Relaxed structures: Ge

In pure Ge, one Ge atom in 32 was replaced by B or Si. All runs used one cell of 32 atoms, in which the atoms and the lattice relaxed.

B substituting for Ge in Ge (Fd-3m), 1 in 32, relaxed in PBE (GPAW):
{"group": "I-43m", "cell": {"a": 11.396}, "sites": [["B", "2a", 0, 0, 0], ["Ge", "6b", 0, 0, 0.5], ["Ge", "8c", 0.1092, 0.1092, 0.8908], ["Ge", "24g", 0.0015, 0.2452, 0.7548], ["Ge", "24g", 0.1254, 0.3728, 0.6272]]}

Si substituting for Ge in Ge (Fd-3m), 1 in 32, relaxed in PBE (GPAW):
{"group": "I-43m", "cell": {"a": 11.515}, "sites": [["Ge", "6b", 0, 0, 0.5], ["Ge", "8c", 0.1227, 0.1227, 0.8773], ["Ge", "24g", 0.0001, 0.2494, 0.2494], ["Ge", "24g", 0.125, 0.3746, 0.6254], ["Si", "2a", 0, 0, 0]]}
